Li2PbSrH6 (P4/mmm)

Li2PbSrH6 was derived from Li2BaSrF6 (P4/mmm; itself made from LiBaH3 by substitution) by replacing F by H, then replacing Ba by Pb.

Structure relaxed by PBEsol in the program VASP. Also run on that structure: the hybrid HSE06@PBE (GPAW) and rSCAN (GPAW). Relaxed separately: the machine-learned potential PET-OMat-S.

Computing times, on virtual CPUs of a shared server
Method | k-points | One run
PBEsol (VASP) | 8×8×4 | not given
rSCAN (GPAW) | 8×8×4 | 3.2 min on 2 CPUs
HSE06@PBE (GPAW) | 4×4×2 | 56 s on 2 CPUs
PET-OMat-S | n/a | under 1 s on 1 CPU
One run is the wall time to compute the 10-atom cell from scratch, at fixed geometry with those k-points, plus any analysis of its bands, orbitals and charges, which differs between methods.

A machine-learned potential finds that this structure, once disturbed, distorts and gains at least 26 meV per atom. Spin-orbit coupling is left out of the properties listed below, though the crystal holds Pb.

The crystal is tetragonal (P4/mmm). Its primitive cell in POSCAR format:
Li2PbSrH6
1.0
3.7468 0 0
0 3.7468 0
0 0 7.4635
Li H Sr Pb
2 6 1 1
Direct
0.5 0.5 0.2452
0.5 0.5 0.7548
0 0.5 0.255
0.5 0 0.255
0.5 0.5 0
0 0.5 0.745
0.5 0 0.745
0.5 0.5 0.5
0 0 0.5
0 0 0

Li has 6 H at 1.83 to 1.90 Å.

Property | Method and value
Band gap (eV) | PBEsol gives 0.07, HSE06@PBE gives 1.03, rSCAN gives 0.65
Formation energy (eV/atom) | PBEsol gives −0.221, PET-OMat-S gives −0.197
Volume per atom (Å³) | PBEsol gives 10.48, PET-OMat-S gives 10.87
Bulk modulus (GPa) | PBEsol gives 49, PET-OMat-S gives 46
Shear modulus (GPa) | PBEsol gives 46, PET-OMat-S gives 34
Highest TO phonon at Γ (cm⁻¹) | PBEsol gives 1200, PET-OMat-S gives 1122

At 0 K, PBEsol finds it unstable, with imaginary vibration at the zone centre (down to 192i cm⁻¹).